Crystal record: YZnRhGe2 (I-4m2)

The starting structure is a calculated one from the Alexandria database (agm005016059).

Method
Our DFT code relaxed the cell in r2SCAN, with our DFT code's soft PAW datasets, plane waves to 500 eV, Gaussian smearing of 0.1 eV. That geometry also served for the hybrid HSE06 (our DFT code) and the hybrid HSE12s (our DFT code). A copy was also relaxed with the machine-learned potential SevenNet-0.

Computing times, on virtual CPUs of a shared AMD EPYC server
Method | k-points | One run
r2SCAN (our DFT code) | 10×10×10 | 55 s on 1 CPU
r2SCAN (VASP) | 10×10×10 | not given
r2SCAN+rVV10 (our DFT code) | 10×10×10 | 46 s on 1 CPU
rMS-RPBEl (VASP) | 10×10×10 | not given
HSE06 (our DFT code) | 10×10×10 | 66 s on 8 CPUs
HSE12s (our DFT code) | 10×10×10 | 65 s on 8 CPUs
SevenNet-0 | n/a | under 1 s on 1 CPU
One run is the wall time to compute the 5-atom cell from scratch, at fixed geometry with those k-points, plus any analysis of its bands, orbitals and charges, which differs between methods.

HSE06 tends to make a metal's bands too wide and its moments too large, so a GGA is often nearer to measurement. HSE12s tends to make a metal's bands too wide and its moments too large, so a GGA is often nearer to measurement. HSE12s is a refit of the screened hybrid HSE06, with more exact exchange of half the range. The density of states is a broadened average over interpolated bands, and can be 20% or more from the value at the Fermi level itself.

Structure
{"space_group": "I-4m2 (No. 119)", "abc_angstrom": [4.024, 4.024, 10.813], "angles": [90, 90, 90], "sites": [["Zn", "2c", 0, 0.5, 0.25], ["Ge", "4e", 0, 0, 0.3862], ["Y", "2a", 0, 0, 0], ["Rh", "2d", 0.5, 0, 0.25]]}

Properties
Property | Method and value
Formation energy (eV/atom) | r2SCAN gives −0.707, SevenNet-0 gives −0.637
Volume per atom (Å³) | r2SCAN gives 17.51, SevenNet-0 gives 18.17
Density of states at E_F (states/eV per atom) | r2SCAN gives 0.36, HSE06 gives 0.29, HSE12s gives 0.29

It has no band gap in r2SCAN, and the states at the Fermi level are mainly Y d and Rh d. It has none in HSE06 or HSE12s either.

Stability
At 0 K, SevenNet-0 finds it unstable, with imaginary vibration at the zone centre (down to 33i cm⁻¹).